Relaxed structures: SrZrO3

Films of SrZrO3 with (100) faces were cut to different thicknesses. Each has the bulk's composition, and bare surfaces. The in-plane lattice was held at the bulk's, and all atoms relaxed.

The (100) surface of SrZrO3 (Pnma), 5.9 Å film, relaxed in PBE (VASP):
20
Lattice="8.2639 0 0 0 5.8295 0 0 0 18.4739" pbc="T T F"
O 4.243 4.549 6.823
O 8.153 4.549 6.823
Sr 2.066 5.594 7.184
Sr 6.198 0.138 7.497
O 6.198 2.588 7.859
Zr 4.196 3.137 8.163
Zr 8.2 3.137 8.163
O 2.066 3.323 8.271
O 0.303 1.066 8.505
O 3.829 1.066 8.505
O 4.435 3.981 9.969
O 7.961 3.981 9.969
O 6.198 0.409 10.203
Zr 0.064 0.222 10.311
Zr 4.068 0.222 10.311
O 2.066 5.503 10.615
Sr 2.066 3.052 10.977
Sr 6.198 2.68 11.29
O 0.111 1.634 11.651
O 4.021 1.634 11.651

The (100) surface of SrZrO3 (Pnma), 8.8 Å film, relaxed in PBE (VASP):
30
Lattice="8.2639 0 0 0 5.8295 0 0 0 21.4149" pbc="T T F"
O 0.036 4.808 6.851
O 4.096 4.808 6.851
O 6.198 2.641 7.335
Sr 6.198 0.141 7.606
Sr 2.066 0.144 7.755
O 2.066 2.778 7.84
Zr 4.205 3.137 7.816
Zr 8.191 3.137 7.816
O 4.253 1.204 8.985
O 8.143 1.204 8.985
O 4.449 4.057 9.568
O 7.947 4.057 9.568
O 2.066 5.59 10.336
Sr 2.066 3.019 10.567
Zr 0 0 10.707
Zr 4.132 0 10.707
Sr 6.198 2.81 10.848
O 6.198 0.239 11.079
O 0.317 1.772 11.847
O 3.815 1.772 11.847
O 0.121 4.626 12.43
O 4.011 4.626 12.43
Zr 0.073 2.693 13.599
Zr 4.059 2.693 13.599
O 6.198 3.052 13.575
Sr 6.198 5.686 13.66
Sr 2.066 5.688 13.809
O 2.066 3.188 14.08
O 4.168 1.022 14.564
O 8.227 1.022 14.564

The (100) surface of SrZrO3 (Pnma), 11.8 Å film, relaxed in PBE (VASP):
40
Lattice="8.2639 0 0 0 5.8295 0 0 0 24.3559" pbc="T T F"
O 4.185 4.773 6.829
O 8.21 4.773 6.829
Sr 2.066 0.069 7.525
O 6.198 2.534 7.493
O 2.066 2.868 7.689
Sr 6.198 0.089 7.787
Zr 4.186 3.112 7.819
Zr 8.209 3.112 7.819
O 0.184 1.141 8.934
O 3.948 1.141 8.934
O 4.37 4.01 9.579
O 8.026 4.01 9.579
O 6.198 0.333 10.631
Sr 2.066 2.893 10.58
Zr 4.134 0.052 10.658
Zr 8.262 0.052 10.658
O 2.066 5.423 10.767
Sr 6.198 2.938 10.995
O 0.287 1.656 11.934
O 3.845 1.656 11.934
O 4.419 4.571 12.422
O 7.977 4.571 12.422
Sr 2.066 0.023 13.361
O 6.198 2.508 13.589
Zr 0.002 2.967 13.698
Zr 4.13 2.967 13.698
O 2.066 3.248 13.724
Sr 6.198 5.807 13.776
O 0.238 1.095 14.777
O 3.894 1.095 14.777
O 4.316 4.056 15.422
O 8.079 4.056 15.422
Zr 0.055 0.197 16.536
Zr 4.077 0.197 16.536
Sr 2.066 3.003 16.569
O 6.198 5.783 16.667
Sr 6.198 2.984 16.831
O 2.066 5.448 16.863
O 0.053 1.858 17.527
O 4.078 1.858 17.527
